Relaxed structures: GeSi3

In strained GeSi3, one Ge atom in 8 was replaced by C, Al or Bi. All runs used one cell of 32 atoms, in which the atoms and the lattice normal to the strained plane relaxed.

GeSi3 (Cmcm), under +2.4% of biaxial strain in the (010) plane, relaxed in PBEsol (GPAW):
{"group": "Cmcm", "cell": {"a": 7.947, "b": 10.788, "c": 3.974}, "sites": [["Ge", "4c", 0, 0.1875, 0.75], ["Si", "4c", 0, 0.3154, 0.25], ["Si", "8g", 0.2468, 0.439, 0.25]]}

C substituting for Ge in GeSi3 (Cmcm), under +2.4% of biaxial strain in the (010) plane, 1 in 8, relaxed in PBEsol (GPAW):
{"group": "Fmm2", "cell": {"a": 7.949, "b": 15.893, "c": 20.954}, "sites": [["C", "4a", 0, 0, 0.2814], ["Ge", "4a", 0, 0, 0.7805], ["Ge", "8b", 0.25, 0.25, 0.219], ["Ge", "8c", 0, 0.2493, 0.5309], ["Ge", "8d", 0.2484, 0, 0.9687], ["Si", "4a", 0, 0, 0.0335], ["Si", "4a", 0, 0, 0.5327], ["Si", "8b", 0.25, 0.25, 0.4635], ["Si", "8c", 0, 0.1066, 0.3344], ["Si", "8c", 0, 0.1198, 0.5981], ["Si", "8c", 0, 0.1242, 0.0949], ["Si", "8c", 0, 0.1289, 0.844], ["Si", "8c", 0, 0.2432, 0.283], ["Si", "8d", 0.2136, 0, 0.2274], ["Si", "16e", 0.2438, 0.1204, 0.1594], ["Si", "16e", 0.2451, 0.1233, 0.4016]]}

Al substituting for Ge in GeSi3 (Cmcm), under +2.4% of biaxial strain in the (010) plane, 1 in 8, relaxed in PBEsol (GPAW):
{"group": "Fmm2", "cell": {"a": 7.949, "b": 15.893, "c": 21.606}, "sites": [["Al", "4a", 0, 0, 0.2819], ["Ge", "4a", 0, 0, 0.7803], ["Ge", "8b", 0.25, 0.25, 0.2189], ["Ge", "8c", 0, 0.2499, 0.0313], ["Ge", "8d", 0.2498, 0, 0.4683], ["Si", "4a", 0, 0, 0.0326], ["Si", "4a", 0, 0, 0.5328], ["Si", "8b", 0.25, 0.25, 0.4677], ["Si", "8c", 0, 0.1233, 0.0946], ["Si", "8c", 0, 0.1241, 0.5941], ["Si", "8c", 0, 0.1255, 0.8443], ["Si", "8c", 0, 0.1284, 0.3447], ["Si", "8c", 0, 0.249, 0.7833], ["Si", "8d", 0.249, 0, 0.7168], ["Si", "16e", 0.2487, 0.1231, 0.6555], ["Si", "16e", 0.2494, 0.1274, 0.4056]]}

Bi substituting for Ge in GeSi3 (Cmcm), under +2.4% of biaxial strain in the (010) plane, 1 in 8, relaxed in PBEsol (GPAW):
{"group": "Fmm2", "cell": {"a": 7.949, "b": 15.893, "c": 21.721}, "sites": [["Bi", "4a", 0, 0, 0.2807], ["Ge", "4a", 0, 0, 0.783], ["Ge", "8b", 0.25, 0.25, 0.2187], ["Ge", "8c", 0, 0.2498, 0.0311], ["Ge", "8d", 0.2494, 0, 0.4691], ["Si", "4a", 0, 0, 0.0325], ["Si", "4a", 0, 0, 0.5329], ["Si", "8b", 0.25, 0.25, 0.4685], ["Si", "8c", 0, 0.1231, 0.0942], ["Si", "8c", 0, 0.1243, 0.5933], ["Si", "8c", 0, 0.1265, 0.8451], ["Si", "8c", 0, 0.1383, 0.3507], ["Si", "8c", 0, 0.2473, 0.7821], ["Si", "8d", 0.2268, 0, 0.711], ["Si", "16e", 0.247, 0.1276, 0.9071], ["Si", "16e", 0.2481, 0.1252, 0.6537]]}
